Relaxed structures: BaSi2

In BaSi2, one Si atom in 16 was replaced by Mg or Au. All runs used one cell of 24 atoms, in which the atoms and the lattice relaxed.

Mg substituting for Si in BaSi2 (P4332), 1 in 16, relaxed in r2SCAN:
{"group": "R3", "cell": {"a": 9.662, "c": 23.272}, "sites": [["Ba", "3a", 0, 0, 0.0565], ["Ba", "3a", 0, 0, 0.5612], ["Ba", "9b", 0.0038, 0.2599, 0.3145], ["Ba", "9b", 0.0835, 0.4151, 0.481], ["Mg", "3a", 0, 0, 0.1994], ["Si", "3a", 0, 0, 0.4118], ["Si", "3a", 0, 0, 0.7102], ["Si", "3a", 0, 0, 0.9166], ["Si", "9b", 0.0403, 0.6123, 0.8615], ["Si", "9b", 0.0563, 0.6094, 0.3622], ["Si", "9b", 0.112, 0.7211, 0.097], ["Si", "9b", 0.1183, 0.7292, 0.5986]]}

Mg substituting for Si in BaSi2 (P4332), 1 in 16, relaxed in PBEsol:
{"group": "R3", "cell": {"a": 9.549, "c": 23.03}, "sites": [["Ba", "3a", 0, 0, 0.0559], ["Ba", "3a", 0, 0, 0.5618], ["Ba", "9b", 0.0046, 0.2587, 0.3145], ["Ba", "9b", 0.0827, 0.4149, 0.481], ["Mg", "3a", 0, 0, 0.2003], ["Si", "3a", 0, 0, 0.4115], ["Si", "3a", 0, 0, 0.7109], ["Si", "3a", 0, 0, 0.9154], ["Si", "9b", 0.038, 0.6091, 0.8618], ["Si", "9b", 0.0554, 0.6073, 0.3624], ["Si", "9b", 0.1127, 0.7227, 0.0967], ["Si", "9b", 0.1196, 0.7311, 0.5984]]}

Au substituting for Si in BaSi2 (P4332), 1 in 16, relaxed in r2SCAN:
{"group": "R3", "cell": {"a": 9.591, "c": 23.147}, "sites": [["Au", "3a", 0, 0, 0.1982], ["Ba", "3a", 0, 0, 0.0608], ["Ba", "3a", 0, 0, 0.5628], ["Ba", "9b", 0.0003, 0.2516, 0.3116], ["Ba", "9b", 0.0041, 0.2544, 0.8143], ["Si", "3a", 0, 0, 0.4146], ["Si", "3a", 0, 0, 0.7105], ["Si", "3a", 0, 0, 0.9167], ["Si", "9b", 0.0464, 0.6092, 0.8621], ["Si", "9b", 0.0562, 0.6099, 0.3617], ["Si", "9b", 0.1099, 0.719, 0.0977], ["Si", "9b", 0.1145, 0.7254, 0.598]]}

Au substituting for Si in BaSi2 (P4332), 1 in 16, relaxed in PBEsol:
{"group": "R3", "cell": {"a": 9.476, "c": 22.915}, "sites": [["Au", "3a", 0, 0, 0.1979], ["Ba", "3a", 0, 0, 0.0596], ["Ba", "3a", 0, 0, 0.563], ["Ba", "9b", 0.0004, 0.2515, 0.3119], ["Ba", "9b", 0.0047, 0.2548, 0.8144], ["Si", "3a", 0, 0, 0.4145], ["Si", "3a", 0, 0, 0.7112], ["Si", "3a", 0, 0, 0.9155], ["Si", "9b", 0.0468, 0.6072, 0.8625], ["Si", "9b", 0.0553, 0.6082, 0.3619], ["Si", "9b", 0.1105, 0.7207, 0.0977], ["Si", "9b", 0.1152, 0.7269, 0.5977]]}
